Tetragonal La4Cu8Ge2Sb5P from first principles

La4Cu8Ge2Sb5P was built from La2Ni4GeSb3 (P-4m2) by replacing Ni by Cu, then replacing 16.7% of the Sb by P in an ordered pattern.

The DFT code relaxed the cell in r2SCAN, with the DFT code's soft PAW datasets, plane waves to 500 eV, Gaussian smearing of 0.1 eV. A copy was also relaxed with the hybrid HSE06 and PBEsol.

Computing times, on virtual CPUs of a shared AMD EPYC server
Method | k-points | One run
r2SCAN | 5×5×5 | 2.4 min on 2 CPUs
PBEsol | 5×5×5 | 2.7 min on 1 CPU
r2SCAN+SOC | 5×5×5 | 2 min on 6 CPUs
HSE06 | 5×5×5 | 84 s on 16 CPUs
One run is the wall time to compute the 20-atom cell from scratch, at fixed geometry with those k-points, plus any analysis of its bands, orbitals and charges, which differs between methods.

The formation energy's elemental references include orthorhombic P. HSE06 tends to make a metal's bands too wide and its moments too large, so a GGA is often nearer to measurement. The density of states is a broadened average over interpolated bands, and can be 20% or more from the value at the Fermi level itself.

The crystal is tetragonal (I-42m). Its primitive cell in POSCAR format:
La4Cu8Ge2Sb5P
1.0
-4.4478 4.4478 0
-4.4478 -4.4478 0
4.4478 0 10.2686
Cu Ge P Sb La
8 2 1 5 4
Direct
0.9994 0.9994 0.9988
0.5006 0.5006 0.0012
0 0.5 0
0.5 0 0
0.5338 0.0764 0.6103
0.0764 0.5338 0.6103
0.9662 0.9662 0.3897
0.4236 0.4236 0.3897
0.25 0.75 0.5
0.75 0.25 0.5
0.25 0.25 0.5
0.75 0.75 0.5
0.6799 0.1812 0.861
0.1812 0.6799 0.861
0.8201 0.8201 0.139
0.3188 0.3188 0.139
0.3778 0.8822 0.2599
0.8822 0.3778 0.2599
0.1222 0.1222 0.7401
0.6178 0.6178 0.7401

At 0 K, the machine-learned potential MACE-MPA-0 finds it unstable, with imaginary vibration at the zone centre (down to 46i cm⁻¹).

Property | r2SCAN | HSE06 | PBEsol
Formation energy (eV/atom) | −0.631 | −0.687 | −0.592
Volume per atom (Å³) | 20.31 | 20.45 | 19.62
Density of states within 0.4 eV of E_F (states/eV per atom) | 0.21 | 0.14 | 0.25

It has no band gap in r2SCAN. It has none in HSE06 either.